Relaxed structures from a DFT study of interstitial K in MoO3 (Pnma)

They can include metastable forms and reference structures, such as a clean host or a free molecule. Learned potentials proposed many of the starting structures, and made any amorphous part.

A periodic cell (KMo32O96, charge -1), relaxed in DD-RSH-CAM:
129
Lattice="0 7.3568 -7.8071 0 -7.3568 -7.8071 -13.7642 0 0" pbc="T T T"
O -6.214 -0.975 -13.762
Mo -5.67 0.882 -13.847
O -4.029 0.921 -13.803
O -1.066 -0.913 -13.695
O -10.041 -0.96 -13.581
O -7.971 0.902 -13.635
O -12.347 0.892 -13.542
Mo -8.415 -0.937 -13.358
O -2.822 2.758 -12.077
Mo -1.27 -0.917 -12
Mo -1.196 2.758 -11.962
O -5.849 -2.78 -11.891
O -5.838 0.868 -11.85
O -2.888 -0.919 -11.811
O -0.79 -2.772 -11.685
O -8.263 -0.96 -11.669
O -12.768 -0.937 -11.654
O -8.241 2.759 -11.653
O -10.666 -2.787 -11.578
O -0.733 0.892 -11.645
O -12.675 2.757 -11.562
O -10.623 0.874 -11.523
Mo -12.278 -2.767 -11.341
Mo -12.238 0.903 -11.315
Mo -5.773 -2.703 -10.185
Mo -5.587 0.946 -10.049
O -3.956 0.95 -9.973
O -6.137 2.76 -9.952
Mo -5.583 4.574 -10.043
O -3.953 4.568 -9.97
O -6.241 -4.592 -9.877
O -4.144 -2.733 -9.906
O -6.226 -0.922 -9.91
O -7.922 -2.751 -9.758
O -1.065 -0.945 -9.784
O -7.938 0.926 -9.777
O -1.142 2.756 -9.805
O -7.938 4.595 -9.778
O -10.026 -4.597 -9.673
O -1.261 -4.601 -9.707
O -10.044 -0.918 -9.652
O -10.04 2.76 -9.657
O -12.429 -2.764 -9.644
O -12.442 0.885 -9.625
O -12.438 4.628 -9.625
Mo -8.416 -0.889 -9.451
Mo -8.412 2.761 -9.478
Mo -8.402 -4.597 -9.437
K -4.379 -4.581 -8.19
Mo -1.244 -0.929 -8.091
Mo -1.319 2.757 -8.101
Mo -1.237 6.442 -8.094
Mo -0.947 -4.603 -8.037
O -5.783 0.913 -8.006
O -5.785 4.605 -8.01
O -2.859 -1.033 -7.905
O -2.933 2.758 -7.901
O -2.85 6.555 -7.906
O -5.917 -6.484 -7.798
O -0.57 -6.475 -7.789
O -8.247 -4.594 -7.754
O -5.924 -2.698 -7.787
O -0.591 -2.733 -7.783
O -8.241 -0.895 -7.768
O -0.807 0.919 -7.797
O -12.814 2.756 -7.788
O -8.217 2.76 -7.791
O -0.804 4.594 -7.798
O -8.241 6.417 -7.77
O -10.566 -6.466 -7.682
O -12.664 -4.601 -7.739
O -10.569 -2.727 -7.679
O -12.715 -0.889 -7.735
O -12.705 6.398 -7.734
O -10.638 0.982 -7.628
O -10.634 4.527 -7.627
Mo -12.175 -6.498 -7.422
Mo -12.179 -2.704 -7.423
Mo -12.255 0.947 -7.438
Mo -12.25 4.563 -7.436
O -2.382 -4.641 -7.266
Mo -5.631 4.594 -6.252
Mo -5.631 0.928 -6.25
O -4.007 0.91 -6.057
O -6.161 2.76 -6.051
O -4.007 4.613 -6.062
O -4.025 -2.768 -6.001
Mo -5.668 -2.717 -6.034
O -6.2 -4.596 -5.917
O -6.212 -0.859 -5.944
O -1.07 -0.93 -5.887
O -7.919 0.94 -5.89
O -1.122 2.757 -5.906
O -7.921 4.581 -5.892
O -10.025 -4.597 -5.752
O -7.971 -2.738 -5.824
O -10.04 -0.877 -5.77
O -0.628 -4.596 -5.738
O -12.353 -2.736 -5.737
O -12.482 0.959 -5.75
O -10.031 2.758 -5.748
O -12.479 4.552 -5.748
Mo -8.404 2.76 -5.563
Mo -8.397 -4.596 -5.535
Mo -8.414 -0.899 -5.548
Mo -1.272 -0.925 -4.191
Mo -1.302 2.757 -4.214
O -5.845 0.949 -4.073
O -5.835 -2.704 -4.04
O -2.889 -0.923 -4.001
O -2.92 2.76 -4.01
O -8.261 -0.875 -3.858
O -0.791 0.929 -3.877
O -8.219 2.762 -3.876
O -0.733 -2.734 -3.836
O -12.767 -0.906 -3.849
O -10.664 0.947 -3.776
O -12.834 2.757 -3.814
O -10.623 -2.715 -3.719
Mo -12.237 -2.744 -3.509
Mo -12.275 0.924 -3.536
Mo -5.766 0.869 -2.366
O -6.22 -0.913 -2.1
O -4.137 0.906 -2.092
O -1.06 -0.9 -1.98
O -7.921 0.917 -1.95
O -10.043 -0.92 -1.846
O -12.421 0.919 -1.84
Mo -8.416 -0.946 -1.646

A periodic cell (KMo32O96, charge -1), relaxed in HSE06:
129
Lattice="0 7.3568 -7.8071 0 -7.3568 -7.8071 -13.7642 0 0" pbc="T T T"
Mo -5.631 0.876 -13.822
O -3.972 0.901 -13.815
O -6.181 -0.998 -13.726
O -1.105 -0.911 -13.702
O -10.073 -0.978 -13.569
O -12.364 0.896 -13.551
O -7.981 0.894 -13.647
Mo -8.427 -0.944 -13.369
O -2.87 2.757 -12.099
Mo -1.323 -0.917 -11.989
Mo -1.226 2.758 -11.965
O -5.812 -2.798 -11.867
O -5.812 0.868 -11.865
O -2.96 -0.922 -11.816
O -0.834 -2.771 -11.675
O -8.25 -0.965 -11.663
O -12.77 -0.94 -11.681
O -8.218 2.76 -11.664
O -10.641 -2.786 -11.581
O -0.773 0.891 -11.64
O -12.675 2.757 -11.583
O -10.595 0.876 -11.535
Mo -12.271 -2.768 -11.362
Mo -12.23 0.9 -11.345
Mo -5.734 -2.704 -10.146
Mo -5.527 0.945 -10.035
O -3.879 0.962 -9.983
Mo -5.525 4.576 -10.033
O -3.876 4.555 -9.98
O -4.087 -2.75 -9.87
O -6.189 -0.921 -9.893
O -6.118 2.76 -9.94
O -6.227 -4.594 -9.839
O -7.927 -2.75 -9.767
O -1.094 -0.946 -9.793
O -7.93 0.923 -9.792
O -1.171 2.757 -9.802
O -7.928 4.598 -9.793
O -10.063 -4.597 -9.656
O -1.282 -4.602 -9.732
O -10.047 2.76 -9.656
O -12.437 -2.758 -9.646
O -10.071 -0.911 -9.641
O -12.455 0.882 -9.639
O -12.453 4.631 -9.639
Mo -8.417 -4.597 -9.451
Mo -8.424 -0.886 -9.462
Mo -8.399 2.761 -9.488
K -4.407 -4.584 -8.135
Mo -1.294 -0.927 -8.083
Mo -1.372 2.757 -8.087
Mo -1.287 6.441 -8.085
Mo -0.961 -4.603 -8.04
O -5.73 0.922 -7.989
O -5.732 4.597 -7.991
O -2.929 -1.02 -7.919
O -3.008 2.759 -7.91
O -2.921 6.542 -7.92
O -5.915 -6.519 -7.789
O -0.596 -6.478 -7.789
O -12.658 -4.6 -7.766
O -5.921 -2.665 -7.782
O -0.618 -2.729 -7.783
O -12.711 -0.887 -7.753
O -8.226 -0.89 -7.761
O -0.847 0.917 -7.788
O -12.824 2.756 -7.813
O -8.187 2.76 -7.786
O -0.844 4.597 -7.788
O -12.7 6.397 -7.752
O -8.225 6.411 -7.763
O -10.532 -6.475 -7.679
O -8.233 -4.595 -7.75
O -10.537 -2.719 -7.676
O -10.615 0.988 -7.643
O -10.611 4.522 -7.642
Mo -12.249 0.952 -7.462
Mo -12.245 4.559 -7.46
Mo -12.164 -6.502 -7.448
Mo -12.169 -2.7 -7.449
O -2.406 -4.639 -7.259
Mo -5.577 0.927 -6.227
Mo -5.578 4.594 -6.229
O -3.968 -2.751 -6.015
Mo -5.628 -2.711 -6.012
O -3.935 0.897 -6.029
O -6.119 2.76 -5.999
O -3.936 4.625 -6.032
O -6.157 -4.596 -5.929
O -1.109 -0.931 -5.894
O -6.177 -0.836 -5.911
O -7.915 0.946 -5.901
O -1.163 2.757 -5.902
O -7.917 4.574 -5.902
O -0.633 -4.596 -5.752
O -7.98 -2.73 -5.837
O -10.072 -0.861 -5.759
O -12.49 0.966 -5.757
O -12.487 4.546 -5.755
O -10.055 -4.597 -5.746
O -12.369 -2.738 -5.745
O -10.056 2.758 -5.744
Mo -8.407 -4.597 -5.559
Mo -8.426 -0.893 -5.56
Mo -8.41 2.76 -5.566
Mo -1.324 -0.924 -4.181
Mo -1.364 2.757 -4.192
O -5.808 -2.704 -4.057
O -5.808 0.965 -4.052
O -2.961 -0.919 -4.006
O -3.002 2.76 -4.012
O -12.769 -0.902 -3.875
O -8.248 -0.87 -3.854
O -0.835 0.929 -3.868
O -8.218 2.761 -3.859
O -0.773 -2.732 -3.832
O -10.639 0.947 -3.777
O -12.834 2.757 -3.829
O -10.595 -2.716 -3.73
Mo -12.269 0.927 -3.556
Mo -12.23 -2.741 -3.538
Mo -5.729 0.87 -2.331
O -6.183 -0.914 -2.083
O -4.082 0.921 -2.058
O -1.089 -0.899 -1.988
O -7.926 0.915 -1.958
O -10.07 -0.929 -1.834
O -12.43 0.914 -1.841
Mo -8.423 -0.95 -1.656
